Relaxed structures: WNbS3Te

In WNbS3Te, one Nb atom in 4 was replaced by Fe or Ta. All runs used one cell of 24 atoms, in which the atoms and the lattice relaxed.

Fe substituting for Nb in WNbS3Te (P3m1), 1 in 4, relaxed in PBE+D3(BJ) (VASP) (doubtful):
{"group": "P3m1", "cell": {"a": 6.503, "c": 12.511}, "sites": [["Fe", "1a", 0, 0, 0.2675], ["Nb", "3d", 0.5001, 0.0002, 0.2736], ["S", "1a", 0, 0, 0.6188], ["S", "1a", 0, 0, 0.8649], ["S", "1b", "1/3", "2/3", 0.3962], ["S", "3d", 0.0003, 0.5001, 0.6188], ["S", "3d", 0.3131, 0.1566, 0.387], ["S", "3d", 0.5003, 0.0005, 0.8653], ["Te", "1b", "1/3", "2/3", 0.1101], ["Te", "3d", 0.3221, 0.161, 0.1136], ["W", "1b", "1/3", "2/3", 0.7422], ["W", "3d", 0.3332, 0.1666, 0.7419]]}
